Relaxed structures from a DFT study of K on Si's site in GeSi (F-43m)

They can include metastable forms and reference structures, such as a clean host or a free molecule. Learned potentials proposed many of the starting structures, and made any amorphous part.

A periodic cell (Ge64KSi63, charge +1), relaxed in r2SCAN:
128
Lattice="-11.0936 0 11.0936 0 11.0936 11.0936 -11.0936 11.0936 0" pbc="T T T"
Ge -8.3 8.328 0.031
Ge -11.06 8.326 2.796
Ge -0.3 3.115 3.14
Si -4.181 4.174 4.143
Si -6.95 6.955 4.143
Si -9.652 9.784 4.093
Si -12.502 12.446 4.205
Ge -5.565 5.565 5.528
Ge -13.867 8.329 5.543
Ge -8.343 8.356 5.504
Ge -11.064 11.075 5.548
Ge -2.8 2.804 5.552
Ge -8.294 13.845 5.551
Si -6.95 4.175 6.91
Si -4.174 6.945 6.918
Si -9.732 6.984 6.884
Si -12.487 9.721 6.929
Si -6.953 9.722 6.905
Si -15.263 12.483 6.924
Si -9.717 12.499 6.93
Si -12.485 15.265 6.934
Ge -8.326 5.614 8.248
Ge -2.878 11.087 8.213
Ge -5.542 2.804 8.292
Ge -2.785 5.564 8.309
Ge -16.646 8.329 8.321
Ge -11.104 8.33 8.314
Ge -5.569 8.333 8.297
Ge -13.873 11.108 8.316
Ge -8.33 11.102 8.306
Ge -11.1 13.878 8.318
Si -9.707 4.228 9.637
Si -12.489 6.939 9.698
Si -6.95 6.952 9.693
Si -15.261 9.721 9.702
Si -9.718 9.723 9.693
Si -4.188 9.717 9.687
Si -17.983 12.449 9.686
Si -12.487 12.495 9.7
Si -6.948 12.496 9.69
Si -15.253 15.265 9.701
Si -9.716 15.272 9.697
Si -12.486 18.037 9.699
Ge -0.497 10.575 10.603
Ge -7.942 3.133 10.782
Ge -11.092 5.562 11.094
Ge -5.537 5.581 11.071
Ge -13.873 8.33 11.082
Ge -8.331 8.339 11.081
Ge -2.802 8.32 11.071
Ge -16.642 11.077 11.124
Ge -11.102 11.102 11.085
Ge -5.566 11.105 11.076
Ge -13.869 13.878 11.087
Ge -8.332 13.878 11.08
Ge -2.792 13.859 11.087
Ge -11.103 16.65 11.083
K -10.342 1.788 11.817
Si -12.544 4.221 12.477
Si -15.301 6.982 12.454
Si -9.713 6.958 12.473
Si -12.494 9.723 12.468
Si -6.946 9.724 12.47
Si -18.098 9.786 12.535
Si -15.257 12.499 12.469
Si -9.719 12.497 12.467
Si -4.185 12.489 12.47
Si -17.969 15.307 12.543
Si -12.49 15.272 12.47
Si -6.951 15.267 12.467
Si -15.27 18.046 12.479
Si -9.72 18.035 12.467
Si -12.517 20.758 12.537
Ge -19.588 11.275 13.698
Ge -16.684 8.356 13.843
Ge -13.934 5.61 13.86
Ge -8.321 5.595 13.866
Ge -11.105 8.339 13.854
Ge -5.554 8.345 13.86
Ge -13.88 11.102 13.857
Ge -8.333 11.109 13.853
Ge -2.797 11.116 13.861
Ge -16.636 13.844 13.893
Ge -11.106 13.878 13.854
Ge -5.565 13.879 13.852
Ge -13.875 16.658 13.854
Ge -8.331 16.652 13.856
Si -12.492 6.951 15.235
Si -15.282 9.722 15.232
Si -9.716 9.724 15.24
Si -18.105 12.437 15.175
Si -12.496 12.497 15.237
Si -6.946 12.494 15.241
Si -15.258 15.275 15.244
Si -9.72 15.267 15.236
Si -12.485 18.041 15.245
Si -20.74 15.305 15.31
Si -18.02 18.063 15.26
Si -15.26 20.813 15.258
Ge -11.115 5.581 16.649
Ge -13.891 8.332 16.615
Ge -8.325 8.346 16.632
Ge -16.696 11.113 16.584
Ge -11.11 11.105 16.619
Ge -5.56 11.106 16.628
Ge -13.88 13.879 16.627
Ge -8.334 13.879 16.621
Ge -11.103 16.644 16.63
Ge -16.645 16.653 16.636
Si -12.499 9.717 17.996
Si -15.327 12.503 17.953
Si -9.717 12.489 18.002
Si -18.036 15.275 18.022
Si -12.492 15.264 18.02
Si -20.799 18.045 18.007
Si -15.26 18.044 18.022
Si -18.024 20.814 18.023
Ge -11.114 8.317 19.378
Ge -8.329 11.117 19.393
Ge -16.652 13.879 19.4
Ge -11.099 13.86 19.394
Ge -13.874 16.647 19.406
Ge -19.426 16.657 19.406
Si -12.6 12.463 20.679
Si -15.26 15.264 20.789
Si -18.037 18.041 20.797
Si -20.752 20.757 20.763
Ge -16.651 16.644 22.177

A periodic cell (Ge64KSi63, charge +1), relaxed in r2SCAN:
128
Lattice="-11.0936 0 11.0936 0 11.0936 11.0936 -11.0936 11.0936 0" pbc="T T T"
Ge -2.85 5.62 2.769
Ge -11.072 8.327 2.79
Ge -0.343 3.149 3.176
Si -4.18 4.173 4.146
Si -6.949 6.958 4.142
Si -9.665 9.776 4.092
Si -12.521 12.451 4.203
Ge -5.565 5.567 5.529
Ge -13.868 8.33 5.541
Ge -8.338 8.357 5.509
Ge -11.076 11.082 5.538
Ge -2.808 2.796 5.552
Si -6.945 4.17 6.913
Si -4.172 6.943 6.919
Si -9.729 6.978 6.887
Si -12.488 9.72 6.926
Si -6.951 9.722 6.907
Si -15.263 12.479 6.918
Si -9.719 12.496 6.921
Si -12.486 15.259 6.923
Ge -2.863 11.089 8.231
Ge -5.534 2.795 8.28
Ge -8.321 5.606 8.258
Ge -2.785 5.555 8.305
Ge -16.645 8.329 8.32
Ge -11.103 8.335 8.311
Ge -5.568 8.332 8.296
Ge -13.873 11.11 8.308
Ge -8.331 11.107 8.301
Ge -11.102 13.878 8.314
Si -9.704 4.221 9.653
Si -12.49 6.943 9.696
Si -6.947 6.951 9.695
Si -15.256 9.722 9.694
Si -9.718 9.726 9.692
Si -4.19 9.716 9.689
Si -17.979 12.45 9.662
Si -12.491 12.493 9.697
Si -6.952 12.495 9.691
Si -15.262 15.262 9.698
Si -9.717 15.269 9.694
Si -12.492 18.033 9.694
Ge -0.449 10.599 10.637
Ge -7.934 3.116 10.773
Ge -11.093 5.57 11.097
Ge -5.537 5.584 11.073
Ge -19.395 8.325 11.115
Ge -13.874 8.337 11.082
Ge -8.329 8.344 11.077
Ge -2.82 8.307 11.071
Ge -16.643 11.081 11.107
Ge -11.104 11.107 11.083
Ge -5.57 11.107 11.076
Ge -13.874 13.88 11.085
Ge -8.334 13.882 11.081
Ge -2.792 13.867 11.098
Ge -11.106 16.65 11.081
K -10.33 1.813 11.911
Si -12.552 4.239 12.489
Si -15.303 6.984 12.451
Si -9.715 6.968 12.472
Si -12.495 9.726 12.469
Si -6.944 9.72 12.472
Si -18.084 9.77 12.519
Si -15.265 12.497 12.466
Si -9.72 12.495 12.467
Si -4.193 12.49 12.47
Si -17.972 15.311 12.529
Si -12.493 15.269 12.47
Si -6.952 15.268 12.468
Si -15.271 18.037 12.486
Si -9.722 18.037 12.463
Si -12.535 20.747 12.524
Ge -19.539 11.236 13.722
Ge -16.675 8.355 13.847
Ge -8.327 5.595 13.856
Ge -11.111 8.343 13.858
Ge -5.557 8.341 13.86
Ge -13.886 11.108 13.855
Ge -8.335 11.109 13.852
Ge -2.808 11.115 13.854
Ge -16.64 13.856 13.89
Ge -11.106 13.881 13.853
Ge -5.569 13.885 13.858
Ge -13.876 16.659 13.857
Ge -8.333 16.659 13.854
Si -12.494 6.949 15.236
Si -15.278 9.72 15.234
Si -9.715 9.72 15.241
Si -18.086 12.443 15.189
Si -12.496 12.496 15.234
Si -6.946 12.486 15.241
Si -15.257 15.272 15.246
Si -9.719 15.268 15.234
Si -12.487 18.036 15.245
Si -20.743 15.31 15.306
Si -18.024 18.049 15.255
Si -15.262 20.805 15.253
Ge -11.115 5.579 16.644
Ge -13.887 8.332 16.617
Ge -8.328 8.34 16.629
Ge -16.681 11.107 16.597
Ge -11.112 11.107 16.615
Ge -5.558 11.105 16.627
Ge -19.388 13.852 16.638
Ge -13.876 13.883 16.626
Ge -8.33 13.885 16.616
Ge -11.103 16.649 16.628
Ge -16.646 16.652 16.636
Si -12.497 9.717 17.997
Si -15.312 12.509 17.964
Si -9.717 12.49 17.992
Si -18.034 15.269 18.023
Si -12.491 15.265 18.02
Si -20.798 18.036 18.005
Si -15.262 18.041 18.019
Si -18.024 20.803 18.016
Ge -11.116 8.307 19.368
Ge -8.33 11.117 19.374
Ge -16.653 13.881 19.404
Ge -11.091 13.865 19.393
Ge -19.425 16.656 19.401
Ge -13.875 16.651 19.406
Si -12.575 12.474 20.705
Si -20.748 20.749 20.744
Si -15.26 15.264 20.79
Si -18.037 18.033 20.79
Ge -16.653 16.648 22.176

A periodic cell (Ge64KSi63, charge +1), relaxed in r2SCAN:
128
Lattice="-11.0936 0 11.0936 0 11.0936 11.0936 -11.0936 11.0936 0" pbc="T T T"
Ge -8.297 8.327 0.034
Ge -11.06 8.326 2.799
Ge -0.338 3.141 3.174
Si -4.182 4.176 4.145
Si -6.95 6.955 4.145
Si -9.65 9.785 4.092
Si -12.506 12.44 4.21
Ge -5.563 5.566 5.531
Ge -13.866 8.328 5.542
Ge -8.341 8.359 5.505
Ge -11.062 11.073 5.55
Ge -2.8 2.805 5.554
Ge -8.294 13.84 5.55
Si -6.949 4.176 6.912
Si -4.172 6.947 6.922
Si -9.732 6.988 6.883
Si -12.487 9.72 6.929
Si -6.951 9.723 6.908
Si -15.263 12.484 6.924
Si -9.717 12.497 6.932
Si -12.484 15.266 6.936
Ge -8.324 5.621 8.247
Ge -2.867 11.092 8.226
Ge -5.54 2.804 8.293
Ge -2.783 5.564 8.311
Ge -16.645 8.327 8.321
Ge -11.104 8.33 8.315
Ge -5.565 8.336 8.3
Ge -13.873 11.108 8.315
Ge -8.329 11.101 8.309
Ge -11.1 13.877 8.319
Si -9.703 4.232 9.632
Si -12.488 6.938 9.7
Si -6.947 6.955 9.695
Si -15.259 9.721 9.701
Si -9.717 9.722 9.695
Si -4.183 9.72 9.691
Si -17.978 12.442 9.682
Si -12.485 12.493 9.701
Si -6.947 12.495 9.693
Si -15.251 15.264 9.703
Si -9.715 15.27 9.699
Si -12.484 18.036 9.702
Ge -0.442 10.62 10.653
Ge -7.925 3.139 10.76
Ge -11.091 5.56 11.097
Ge -5.536 5.581 11.072
Ge -13.873 8.331 11.083
Ge -8.331 8.338 11.083
Ge -2.801 8.319 11.074
Ge -16.64 11.074 11.125
Ge -11.101 11.101 11.087
Ge -5.564 11.105 11.08
Ge -13.868 13.876 11.088
Ge -8.33 13.877 11.082
Ge -2.791 13.862 11.091
Ge -11.101 16.648 11.086
K -10.32 1.872 11.872
Si -12.555 4.233 12.484
Si -15.305 6.989 12.456
Si -9.713 6.957 12.474
Si -12.493 9.722 12.47
Si -6.945 9.723 12.472
Si -18.098 9.787 12.537
Si -15.255 12.497 12.47
Si -9.718 12.496 12.469
Si -4.182 12.489 12.473
Si -17.969 15.301 12.54
Si -12.489 15.27 12.472
Si -6.949 15.267 12.468
Si -15.268 18.045 12.482
Si -9.717 18.034 12.47
Si -12.514 20.757 12.536
Ge -19.59 11.276 13.695
Ge -16.685 8.36 13.848
Ge -13.942 5.622 13.865
Ge -8.323 5.59 13.864
Ge -11.105 8.338 13.856
Ge -5.555 8.342 13.861
Ge -13.879 11.101 13.859
Ge -8.332 11.109 13.855
Ge -2.797 11.112 13.861
Ge -16.637 13.84 13.893
Ge -11.105 13.877 13.857
Ge -5.564 13.879 13.854
Ge -8.329 16.65 13.858
Ge -13.874 16.655 13.856
Si -12.492 6.955 15.24
Si -15.279 9.724 15.237
Si -9.715 9.724 15.242
Si -18.103 12.432 15.177
Si -12.494 12.495 15.24
Si -6.945 12.494 15.242
Si -15.258 15.271 15.244
Si -9.719 15.267 15.239
Si -12.484 18.039 15.245
Si -20.741 15.302 15.311
Si -18.02 18.055 15.259
Si -15.262 20.811 15.259
Ge -13.887 8.336 16.622
Ge -8.324 8.342 16.63
Ge -16.689 11.116 16.592
Ge -11.107 11.105 16.623
Ge -5.56 11.106 16.628
Ge -13.877 13.878 16.63
Ge -8.333 13.879 16.624
Ge -16.644 16.648 16.636
Ge -11.102 16.645 16.632
Ge -11.114 5.582 16.651
Si -12.496 9.72 18.004
Si -15.319 12.505 17.962
Si -9.714 12.489 18.005
Si -18.037 15.271 18.022
Si -12.491 15.264 18.022
Si -20.797 18.045 18.011
Si -15.26 18.041 18.02
Si -18.023 20.811 18.02
Ge -11.113 8.316 19.382
Ge -8.327 11.112 19.391
Ge -16.651 13.879 19.403
Ge -11.096 13.861 19.396
Ge -13.874 16.647 19.407
Ge -19.424 16.655 19.407
Si -12.584 12.465 20.697
Si -15.259 15.265 20.791
Si -18.036 18.04 20.797
Si -20.75 20.754 20.765
Ge -16.65 16.646 22.178

A periodic cell (Ge64KSi63, charge +1), relaxed in r2SCAN:
128
Lattice="-11.0936 0 11.0936 0 11.0936 11.0936 -11.0936 11.0936 0" pbc="T T T"
Ge -8.299 8.324 0.023
Ge -2.852 5.626 2.772
Ge -11.072 8.326 2.792
Ge -0.371 3.17 3.202
Si -4.179 4.175 4.148
Si -6.948 6.958 4.144
Si -9.663 9.775 4.094
Si -12.522 12.446 4.207
Ge -5.563 5.568 5.531
Ge -13.867 8.329 5.543
Ge -8.337 8.358 5.51
Ge -11.073 11.081 5.541
Ge -2.807 2.796 5.555
Si -6.945 4.173 6.914
Si -4.171 6.944 6.922
Si -9.729 6.981 6.887
Si -12.487 9.72 6.927
Si -6.95 9.723 6.91
Si -15.264 12.48 6.92
Si -9.717 12.496 6.925
Si -12.485 15.259 6.926
Ge -2.853 11.092 8.242
Ge -5.534 2.796 8.283
Ge -8.319 5.613 8.256
Ge -2.784 5.556 8.307
Ge -16.644 8.328 8.321
Ge -11.103 8.335 8.313
Ge -5.565 8.335 8.299
Ge -13.873 11.109 8.309
Ge -8.33 11.106 8.305
Ge -11.101 13.877 8.316
Si -9.702 4.226 9.648
Si -12.489 6.942 9.698
Si -6.945 6.954 9.697
Si -15.256 9.721 9.695
Si -9.718 9.725 9.694
Si -4.185 9.718 9.693
Si -17.977 12.444 9.662
Si -12.49 12.492 9.698
Si -6.949 12.494 9.694
Si -15.26 15.263 9.7
Si -9.716 15.268 9.695
Si -12.49 18.033 9.698
Ge -0.41 10.631 10.675
Ge -7.922 3.125 10.756
Ge -11.092 5.569 11.099
Ge -5.536 5.585 11.075
Ge -13.874 8.336 11.083
Ge -8.329 8.344 11.079
Ge -2.816 8.308 11.072
Ge -16.642 11.08 11.111
Ge -11.104 11.107 11.085
Ge -5.567 11.106 11.079
Ge -13.873 13.879 11.086
Ge -8.332 13.881 11.083
Ge -2.791 13.868 11.1
Ge -11.105 16.649 11.083
K -10.314 1.875 11.942
Si -12.557 4.245 12.492
Si -15.306 6.988 12.454
Si -9.715 6.968 12.473
Si -12.494 9.724 12.47
Si -6.944 9.721 12.474
Si -18.084 9.771 12.522
Si -15.263 12.496 12.469
Si -9.719 12.495 12.468
Si -4.191 12.491 12.473
Si -17.972 15.308 12.529
Si -12.492 15.268 12.472
Si -6.95 15.269 12.47
Si -15.267 18.038 12.487
Si -9.722 18.037 12.465
Si -12.532 20.747 12.524
Ge -19.543 11.236 13.721
Ge -16.676 8.358 13.849
Ge -8.326 5.593 13.856
Ge -11.11 8.343 13.86
Ge -5.557 8.34 13.861
Ge -13.883 11.107 13.857
Ge -8.334 11.11 13.854
Ge -2.807 11.111 13.856
Ge -16.64 13.853 13.891
Ge -11.104 13.881 13.855
Ge -5.568 13.885 13.859
Ge -13.876 16.657 13.859
Ge -8.332 16.659 13.856
Si -12.493 6.952 15.241
Si -15.276 9.721 15.237
Si -9.714 9.721 15.243
Si -18.086 12.44 15.19
Si -12.494 12.494 15.237
Si -6.944 12.488 15.242
Si -15.256 15.269 15.247
Si -9.718 15.269 15.236
Si -12.487 18.035 15.246
Si -20.743 15.308 15.307
Si -18.023 18.047 15.257
Si -15.262 20.803 15.255
Ge -11.113 5.58 16.648
Ge -13.886 8.335 16.622
Ge -8.327 8.339 16.629
Ge -16.676 11.109 16.602
Ge -11.109 11.106 16.619
Ge -5.558 11.104 16.629
Ge -19.388 13.85 16.639
Ge -13.874 13.882 16.629
Ge -8.329 13.885 16.619
Ge -16.644 16.65 16.637
Ge -11.102 16.649 16.631
Si -12.494 9.719 18.002
Si -15.306 12.508 17.972
Si -9.714 12.49 17.996
Si -18.033 15.268 18.023
Si -12.49 15.265 18.022
Si -20.796 18.038 18.01
Si -15.26 18.04 18.02
Si -18.023 20.801 18.017
Ge -11.115 8.308 19.372
Ge -8.329 11.112 19.376
Ge -16.651 13.881 19.407
Ge -11.09 13.866 19.395
Ge -19.424 16.654 19.403
Ge -13.874 16.651 19.408
Si -12.562 12.476 20.719
Si -20.748 20.748 20.747
Si -15.258 15.264 20.792
Si -18.036 18.032 20.791
Ge -16.652 16.649 22.178

A periodic cell (Ge27KSi26, charge +1), relaxed in r2SCAN:
54
Lattice="-8.3202 0 8.3202 0 8.3202 8.3202 -8.3202 8.3202 0" pbc="T T T"
Ge -2.749 2.717 0.03
Ge -5.493 5.491 0.041
Ge -5.518 2.745 2.797
Ge -8.279 5.491 2.825
Ge -2.847 5.627 2.782
Ge -0.386 3.125 3.247
Si -6.897 7.005 4.079
Si -4.153 4.169 4.163
Si -9.717 9.611 4.234
Ge -5.536 5.627 5.467
Ge -8.283 2.718 5.566
Ge -11.064 5.498 5.574
Ge -8.27 8.267 5.587
Ge -5.505 11.02 5.574
Ge -11.074 11.117 5.566
Ge -8.325 13.855 5.577
Si -6.896 4.23 6.842
Si -4.136 6.922 6.93
Si -12.403 9.611 6.924
Si -9.679 6.887 6.961
Si -6.911 9.679 6.965
Si -9.657 12.446 6.978
Ge -5.066 3.134 7.926
Ge -0.184 8.001 8.135
Ge -5.517 8.284 8.335
Ge -11.062 13.853 8.309
Ge -8.28 5.514 8.358
Ge -11.05 8.267 8.372
Ge -8.281 11.055 8.356
K -7.417 2.203 9.211
Si -9.794 4.227 9.74
Si -6.905 6.917 9.728
Si -12.559 7.006 9.743
Si -9.67 9.679 9.727
Si -4.146 9.675 9.732
Si -6.905 12.45 9.733
Si -12.407 12.463 9.777
Si -9.686 15.184 9.78
Ge -14.092 8.477 10.868
Ge -8.297 8.284 11.118
Ge -11.062 11.019 11.132
Ge -13.857 13.84 11.102
Ge -11.091 16.602 11.103
Si -12.57 9.621 12.386
Si -9.702 6.924 12.5
Si -6.902 9.675 12.49
Si -9.685 12.435 12.512
Si -12.452 15.208 12.507
Si -15.184 12.463 12.553
Ge -11.135 8.322 13.82
Ge -13.854 16.602 13.87
Si -9.726 9.642 15.228
Si -12.446 12.435 15.274
Si -15.18 15.184 15.275

A periodic cell (Ge64KSi63, charge +1), relaxed in r2SCAN:
128
Lattice="-11.0936 0 11.0936 0 11.0936 11.0936 -11.0936 11.0936 0" pbc="T T T"
Ge -8.296 8.322 0.027
Ge -11.069 8.321 2.802
Ge -0.429 3.169 3.229
Si -4.184 4.183 4.148
Si -6.951 6.962 4.145
Si -9.657 9.784 4.088
Si -12.53 12.417 4.221
Ge -5.565 5.571 5.53
Ge -8.339 8.371 5.501
Ge -8.3 13.834 5.546
Ge -2.806 2.805 5.559
Ge -0.026 5.583 5.561
Ge -11.063 11.068 5.555
Si -6.948 4.183 6.911
Si -9.732 7.001 6.875
Si -4.171 6.951 6.923
Si -12.493 9.715 6.931
Si -6.945 9.729 6.909
Si -15.266 12.484 6.923
Si -9.72 12.496 6.934
Si -12.486 15.265 6.94
Ge -8.317 5.645 8.234
Ge -5.538 2.805 8.288
Ge -2.783 5.566 8.312
Ge -11.106 8.33 8.317
Ge -5.556 8.347 8.302
Ge -13.876 11.107 8.314
Ge -8.328 11.102 8.31
Ge -11.101 13.876 8.322
Si -9.694 4.254 9.607
Si -12.488 6.935 9.701
Si -6.94 6.966 9.694
Si -15.259 9.716 9.699
Si -9.719 9.724 9.694
Si -4.174 9.73 9.699
Si -17.969 12.418 9.66
Si -12.488 12.492 9.701
Si -6.947 12.496 9.696
Si -15.25 15.265 9.703
Si -9.717 15.268 9.702
Si -12.484 18.039 9.705
Ge -7.861 3.176 10.663
Ge -0.278 10.765 10.82
Ge -11.087 5.56 11.101
Ge -5.535 5.582 11.07
Ge -13.872 8.329 11.084
Ge -8.331 8.341 11.082
Ge -2.799 8.322 11.075
Ge -16.636 11.069 11.127
Ge -11.102 11.101 11.087
Ge -5.565 11.107 11.085
Ge -13.867 13.876 11.087
Ge -8.331 13.877 11.086
Ge -2.788 13.863 11.097
Ge -11.101 16.65 11.088
K -10.19 2.129 11.99
Si -12.58 4.253 12.492
Si -15.314 7 12.458
Si -9.715 6.962 12.475
Si -12.495 9.724 12.47
Si -6.947 9.723 12.474
Si -18.104 9.785 12.533
Si -15.254 12.496 12.468
Si -9.719 12.495 12.47
Si -4.183 12.492 12.476
Si -17.976 15.286 12.523
Si -12.488 15.268 12.472
Si -6.948 15.269 12.47
Si -15.263 18.047 12.482
Si -9.718 18.037 12.472
Si -12.511 20.754 12.53
Ge -19.601 11.265 13.685
Ge -13.953 5.644 13.873
Ge -8.337 5.571 13.853
Ge -11.107 8.341 13.857
Ge -5.565 8.332 13.861
Ge -16.689 8.371 13.851
Ge -13.88 11.102 13.861
Ge -8.331 11.11 13.858
Ge -2.81 11.096 13.856
Ge -16.643 13.833 13.889
Ge -11.104 13.877 13.858
Ge -5.564 13.882 13.858
Ge -13.877 16.648 13.858
Ge -8.329 16.652 13.86
Si -12.494 6.966 15.249
Si -15.28 9.73 15.244
Si -9.715 9.722 15.243
Si -18.106 12.422 15.177
Si -12.493 12.495 15.242
Si -6.944 12.495 15.245
Si -15.263 15.262 15.243
Si -9.719 15.269 15.241
Si -12.488 18.031 15.248
Si -20.763 15.286 15.307
Si -18.029 18.036 15.254
Si -15.27 20.799 15.258
Ge -13.887 8.348 16.632
Ge -8.328 8.332 16.626
Ge -16.677 11.125 16.606
Ge -11.104 11.107 16.624
Ge -5.56 11.101 16.629
Ge -13.874 13.878 16.634
Ge -8.332 13.882 16.624
Ge -16.646 16.64 16.636
Ge -11.102 16.646 16.635
Ge -13.871 19.414 16.636
Si -12.49 9.73 18.015
Si -15.297 12.503 17.985
Si -9.712 12.491 18.006
Si -18.04 15.263 18.02
Si -12.487 15.263 18.025
Si -20.8 18.046 18.02
Si -15.262 18.035 18.021
Si -18.026 20.801 18.014
Ge -11.113 8.322 19.389
Ge -13.925 11.105 19.357
Ge -8.335 11.096 19.382
Ge -16.648 13.878 19.408
Ge -11.091 13.863 19.401
Ge -19.425 16.648 19.408
Ge -13.874 16.644 19.409
Ge -16.646 19.416 19.412
Si -12.534 12.469 20.749
Si -15.257 15.264 20.795
Si -18.035 18.033 20.795
Si -20.757 20.754 20.773
Ge -16.648 16.646 22.18

A periodic cell (Ge64KSi63, charge -2, atomic moments summing to 0.5 μB), relaxed in r2SCAN:
128
Lattice="-11.0936 0 11.0936 0 11.0936 11.0936 -11.0936 11.0936 0" pbc="T T T"
Ge -2.747 2.745 0.001
Ge -5.547 2.783 2.783
Ge -8.326 5.56 2.77
Ge -11.098 8.343 2.777
Ge -0.807 3.539 3.585
Si -9.648 9.741 4.101
Si -4.156 4.173 4.172
Si -6.939 6.949 4.163
Si -12.486 12.407 4.16
Ge -8.322 2.776 5.548
Ge -5.555 5.55 5.549
Ge -8.335 8.344 5.524
Ge -11.063 11.054 5.529
Ge -13.868 13.831 5.544
Ge -8.322 13.844 5.521
Si -6.942 4.171 6.941
Si -4.169 6.948 6.94
Si -9.711 6.966 6.907
Si -12.472 9.707 6.926
Si -6.94 9.722 6.923
Si -15.263 12.469 6.935
Si -9.725 12.487 6.923
Si -12.494 15.268 6.921
Ge -2.777 5.547 8.325
Ge -8.335 5.591 8.293
Ge -11.1 8.318 8.323
Ge -5.554 8.342 8.325
Ge -13.866 11.088 8.313
Ge -8.329 11.104 8.313
Ge -16.623 13.857 8.298
Ge -11.107 13.879 8.315
Si -17.948 12.395 9.628
Si -9.689 4.174 9.658
Si -12.472 6.916 9.708
Si -6.938 6.946 9.709
Si -15.237 9.696 9.701
Si -9.71 9.715 9.703
Si -4.152 9.723 9.71
Si -12.485 12.485 9.701
Si -6.936 12.486 9.707
Si -15.263 15.262 9.71
Si -9.717 15.264 9.706
Si -12.487 18.041 9.711
Ge -8.019 2.928 10.791
Ge -11.084 5.529 11.097
Ge -16.641 5.551 11.092
Ge -5.522 5.587 11.103
Ge -19.412 8.342 11.089
Ge -13.861 8.311 11.091
Ge -8.326 8.328 11.098
Ge -16.629 11.049 11.114
Ge -11.097 11.096 11.094
Ge -5.542 11.105 11.101
Ge -13.871 13.868 11.092
Ge -8.322 13.874 11.091
Ge -11.095 16.653 11.098
Ge -13.846 19.438 11.104
Ge -22.013 11.212 11.27
Si -12.423 20.834 12.42
Si -12.596 4.264 12.489
Si -9.711 6.937 12.483
Si -15.324 7.015 12.476
Si -12.485 9.711 12.481
Si -6.933 9.716 12.482
Si -18.099 9.763 12.521
Si -15.26 12.482 12.475
Si -9.71 12.489 12.48
Si -4.152 12.485 12.498
Si -17.977 15.263 12.462
Si -12.486 15.262 12.478
Si -6.936 15.263 12.485
Si -15.231 18.06 12.481
Si -9.71 18.051 12.48
K -21.092 13.624 12.775
Ge -19.589 11.21 13.692
Ge -13.853 22.143 13.836
Ge -13.963 5.652 13.862
Ge -11.1 8.326 13.874
Ge -5.552 8.319 13.871
Ge -16.697 8.38 13.858
Ge -13.875 11.096 13.868
Ge -8.324 11.097 13.868
Ge -16.668 13.826 13.883
Ge -11.099 13.871 13.869
Ge -19.414 16.622 13.854
Ge -13.875 16.64 13.872
Si -18.105 12.392 15.191
Si -15.267 15.238 15.244
Si -18.029 18.01 15.243
Si -12.475 18.031 15.248
Si -15.252 20.799 15.245
Si -12.501 6.963 15.271
Si -15.282 9.733 15.261
Si -9.708 9.711 15.259
Si -12.486 12.484 15.258
Si -6.933 12.485 15.256
Si -9.707 15.263 15.253
Si -20.807 15.364 15.369
Ge -16.665 11.136 16.636
Ge -11.098 11.095 16.648
Ge -13.874 13.867 16.65
Ge -16.645 16.626 16.639
Ge -11.1 16.638 16.646
Ge -19.412 19.404 16.636
Ge -13.868 19.409 16.638
Ge -16.64 22.18 16.638
Ge -11.09 5.657 16.736
Ge -13.881 8.357 16.651
Si -15.265 12.481 18.034
Si -9.702 12.481 18.032
Si -18.047 15.245 18.016
Si -12.468 15.236 18.043
Si -15.251 18.017 18.025
Si -18.024 20.788 18.009
Si -12.493 9.733 18.054
Si -20.799 18.114 18.097
Ge -13.867 11.14 19.435
Ge -11.105 13.825 19.444
Ge -16.645 13.881 19.416
Ge -19.418 16.647 19.413
Ge -13.866 16.623 19.418
Ge -16.639 19.403 19.41
Ge -19.434 22.143 19.402
Ge -11.089 8.382 19.473
Si -15.243 15.242 20.82
Si -18.035 18.03 20.805
Si -12.417 12.389 20.877
Si -20.843 20.859 20.872

A periodic cell (Ge27KSi26, charge -2, atomic moments summing to 0.5 μB), relaxed in r2SCAN:
54
Lattice="-8.3202 0 8.3202 0 8.3202 8.3202 -8.3202 8.3202 0" pbc="T T T"
Ge -5.467 2.799 2.775
Ge -8.251 5.558 2.793
Ge -11.028 8.32 2.783
Ge -0.387 3.319 3.312
Si -6.784 6.983 4.097
Si -4.073 4.189 4.169
Si -9.676 9.69 4.246
Ge -11.005 5.535 5.543
Ge -5.522 5.532 5.534
Ge -8.205 8.286 5.541
Ge -8.236 2.778 5.562
Ge -13.726 8.369 5.57
Ge -11.028 11.124 5.611
Si -9.611 6.923 6.939
Si -4.088 6.918 6.897
Si -6.863 9.723 6.929
Si -9.592 12.558 6.917
Si -6.77 4.08 6.996
Si -12.42 9.782 7.012
Ge -0.704 7.564 7.562
Ge -11.039 2.78 8.295
Ge -8.2 5.516 8.304
Ge -13.786 5.58 8.325
Ge -11.016 8.318 8.314
Ge -5.469 8.306 8.297
Ge -8.251 11.115 8.311
Ge -11.094 13.791 8.327
Ge -13.941 10.87 8.505
K -8.192 1.363 9.525
Si -12.481 12.387 9.642
Si -9.706 4.259 9.682
Si -6.848 6.935 9.709
Si -12.475 7.042 9.734
Si -9.632 9.722 9.699
Si -4.1 9.713 9.703
Si -6.863 12.508 9.703
Si -9.733 15.168 9.726
Ge -14.03 8.499 10.835
Ge -13.731 13.858 11.046
Ge -11.087 5.636 11.069
Ge -8.234 8.334 11.086
Ge -11.051 11.081 11.083
Si -12.534 9.653 12.33
Si -9.624 6.955 12.476
Si -6.839 9.715 12.487
Si -15.072 12.539 12.484
Si -9.63 12.458 12.471
Si -12.396 15.267 12.493
Ge -11.136 8.341 13.739
Ge -13.777 11.059 13.837
Ge -16.471 13.94 13.871
Si -9.756 9.716 15.111
Si -12.429 12.498 15.244
Si -15.121 15.35 15.282
